Trigonal AgTlSe2 from first principles

This crystal was derived from AgInSe2 (P3m1; itself made from CdSe by substitution) by replacing In by Tl, then relaxing it anew from a structure of space group R-3m.

Structure relaxed by PBEsol in the program VASP. Relaxed separately: the machine-learned potential PET-OMat-S.

Computing times, on virtual CPUs of a shared server
Method | k-points | One run
PBEsol (VASP) | 11×11×11 | 1.8 min on 1 CPU
PET-OMat-S | n/a | under 1 s on 1 CPU
One run is the wall time to compute the 4-atom cell from scratch, at fixed geometry with those k-points, plus any analysis of its bands, orbitals and charges, which differs between methods.

The density of states is a broadened average over interpolated bands, and can be 20% or more from the value at the Fermi level itself. The Fermi velocity is from interpolated bands, which at times puts it 10 to 20% too low.

Formation energy (eV/atom): PBEsol gives −0.146, PET-OMat-S gives −0.143
Volume per atom (Å³): PBEsol gives 22.56, PET-OMat-S gives 24.06
Bulk modulus (GPa): PET-OMat-S gives 45
Density of states at E_F (states/eV per atom): PBEsol gives 0.64
Mean Fermi velocity (10⁵ m/s): PBEsol gives 5.7

It has no band gap in PBEsol, and the states at the Fermi level are mainly Se p and Ag d.

At 0 K, PET-OMat-S finds no imaginary vibration in a supercell of 16 atoms. In PBEsol another structure, of space group I-42d, lies 4 meV/atom lower.

The crystal is trigonal (R-3m). Its primitive cell in extended XYZ format, in Å:
4
Lattice="2.0069 3.4761 0 -2.0069 3.4761 0 0 -2.3174 6.4662" pbc="T T T"
Se 0 0 5.037
Se 0 4.635 1.429
Ag 0 0 0
Tl 0 2.317 3.233